Relaxed structures: BN

Sheets with different numbers of (010) layers were taken from layered BN, stacked as in the bulk. Each sheet stands free in vacuum, and its atoms and in-plane lattice relaxed.

A sheet of BN (Fmm2), 1 layer, relaxed in rev-vdW-DF2 (VASP):
2
Lattice="2.5095 -0.0018 0 -1.2532 2.1741 0 0 0 13" pbc="T T F"
B 0 0 6.5
N 1.255 0.723 6.5

A sheet of BN (Fmm2), 1 layer, relaxed in LDA (CP2K):
2
Lattice="2.4892 -0.0018 0 -1.243 2.1566 0 0 0 13" pbc="T T F"
B 0 0 6.5
N 1.245 0.718 6.5

A sheet of BN (Fmm2), 2 layers, relaxed in rev-vdW-DF2 (VASP):
4
Lattice="2.5094 -0.001 0 -1.2525 2.1745 0 0 0 16.2789" pbc="T T F"
B 0 0 6.479
N 1.255 0.724 6.478
B 0.629 1.087 9.8
N -0.626 1.812 9.801

A sheet of BN (Fmm2), 2 layers, relaxed in LDA (CP2K):
4
Lattice="2.4891 -0.001 0 -1.2423 2.1569 0 0 0 16.2789" pbc="T T F"
B 0 0 6.49
N 1.245 0.718 6.489
B 0.624 1.078 9.789
N -0.621 1.797 9.789

A sheet of BN (Fmm2), 3 layers, relaxed in rev-vdW-DF2 (VASP):
6
Lattice="2.5093 -0.0007 0 -1.2522 2.1746 0 0 0 19.5579" pbc="T T F"
N 1.266 0.719 6.47
B -1.242 2.169 6.471
B 0.609 1.098 9.779
N -0.646 1.824 9.779
N 1.266 0.719 13.088
B -1.242 2.169 13.087

A sheet of BN (Fmm2), 3 layers, relaxed in LDA (CP2K) (doubtful):
6
Lattice="2.4899 -0.0015 0 -1.2432 2.1574 0 0 0 19.5579" pbc="T T F"
N 1.46 0.594 6.514
B -1.029 2.033 6.515
B 0.195 1.326 9.779
N -1.049 2.045 9.779
N 1.46 0.594 13.044
B -1.029 2.033 13.043

A sheet of BN (Fmm2), 4 layers, relaxed in rev-vdW-DF2 (VASP):
8
Lattice="2.5093 -0.0006 0 -1.252 2.1746 0 0 0 22.8368" pbc="T T F"
N 1.281 0.71 6.462
B -1.226 2.16 6.463
B 0.604 1.101 9.769
N -0.651 1.827 9.769
B 2.484 0.014 13.068
N 1.23 0.739 13.068
B 0.654 1.072 16.374
N -0.6 1.797 16.375

A sheet of BN (Fmm2), 4 layers, relaxed in r2SCAN+rVV10 (VASP):
8
Lattice="2.5007 -0.0006 0 -1.2477 2.1672 0 0 0 22.8368" pbc="T T F"
N 1.294 0.697 6.449
B -1.205 2.142 6.451
B 0.584 1.108 9.766
N -0.666 1.831 9.766
B 2.458 0.024 13.071
N 1.208 0.747 13.071
B 0.669 1.058 16.386
N -0.58 1.781 16.388

A sheet of BN (Fmm2), 4 layers, relaxed in LDA (CP2K) (doubtful: this method may have relaxed the cell to another structure than the given one):
8
Lattice="2.4896 -0.0014 0 -1.2429 2.1572 0 0 0 22.8368" pbc="T T F"
N 1.552 0.541 6.511
B -0.936 1.98 6.512
B 0.317 1.255 9.768
N -0.928 1.975 9.768
B 2.183 0.176 13.068
N 0.939 0.896 13.069
B 0.93 0.9 16.325
N -0.314 1.62 16.326
